Relaxed structures: SnGe3O8

Biaxial strain was applied to SnGe3O8 in the (001) plane. Positive strain is tensile. Indices refer to the conventional cell of the ordered crystal (C2/m). On the tetragonal axes of the simpler crystal in which Ge and Sn aren't told apart, (001) is of the type {100}. The atoms and the rest of the lattice relaxed, so that the only stress is the imposed one.

SnGe3O8 (C2/m), relaxed in PBE (VASP):
{"group": "C2/m", "cell": {"a": 9.101, "b": 6.003, "c": 4.584, "beta": 90.82}, "sites": [["Ge", "2a", 0, 0, 0], ["Ge", "4f", 0.25, 0.25, 0.5], ["O", "4i", 0.1528, 0.5, 0.6668], ["O", "4i", 0.1578, 0, 0.7033], ["O", "8j", 0.1001, 0.2333, 0.1986], ["Sn", "2b", 0, 0.5, 0]]}

SnGe3O8 (C2/m), -1% biaxial strain in the (001) plane, relaxed in PBE (VASP):
{"group": "C2/m", "cell": {"a": 9.01, "b": 5.943, "c": 4.637, "beta": 90.75}, "sites": [["Ge", "2a", 0, 0, 0], ["Ge", "4f", 0.25, 0.25, 0.5], ["O", "4i", 0.1501, 0.5, 0.6625], ["O", "4i", 0.1557, 0, 0.6985], ["O", "8j", 0.1026, 0.233, 0.1942], ["Sn", "2b", 0, 0.5, 0]]}

SnGe3O8 (C2/m), -0.5% biaxial strain in the (001) plane, relaxed in PBE (VASP):
{"group": "C2/m", "cell": {"a": 9.055, "b": 5.973, "c": 4.61, "beta": 90.79}, "sites": [["Ge", "2a", 0, 0, 0], ["Ge", "4f", 0.25, 0.25, 0.5], ["O", "4i", 0.1515, 0.5, 0.6647], ["O", "4i", 0.1568, 0, 0.701], ["O", "8j", 0.1013, 0.2331, 0.1965], ["Sn", "2b", 0, 0.5, 0]]}

SnGe3O8 (C2/m), +0.5% biaxial strain in the (001) plane, relaxed in PBE (VASP):
{"group": "C2/m", "cell": {"a": 9.146, "b": 6.033, "c": 4.558, "beta": 90.86}, "sites": [["Ge", "2a", 0, 0, 0], ["Ge", "4f", 0.25, 0.25, 0.5], ["O", "4i", 0.154, 0.5, 0.6686], ["O", "4i", 0.1586, 0, 0.7053], ["O", "8j", 0.0991, 0.2335, 0.2004], ["Sn", "2b", 0, 0.5, 0]]}

SnGe3O8 (C2/m), +1% biaxial strain in the (001) plane, relaxed in PBE (VASP):
{"group": "C2/m", "cell": {"a": 9.192, "b": 6.063, "c": 4.533, "beta": 90.89}, "sites": [["Ge", "2a", 0, 0, 0], ["Ge", "4f", 0.25, 0.25, 0.5], ["O", "4i", 0.155, 0.5, 0.6703], ["O", "4i", 0.1593, 0, 0.7071], ["O", "8j", 0.0982, 0.2336, 0.2021], ["Sn", "2b", 0, 0.5, 0]]}

SnGe3O8 (C2/m), +1% biaxial strain in the (001) plane, other dimensions held, relaxed in PBE (VASP):
{"group": "C2/m", "cell": {"a": 9.192, "b": 6.063, "c": 4.584, "beta": 90.83}, "sites": [["Ge", "2a", 0, 0, 0], ["Ge", "4f", 0.25, 0.25, 0.5], ["O", "4i", 0.1542, 0.5, 0.6685], ["O", "4i", 0.1588, 0, 0.7044], ["O", "8j", 0.0989, 0.2336, 0.1998], ["Sn", "2b", 0, 0.5, 0]]}
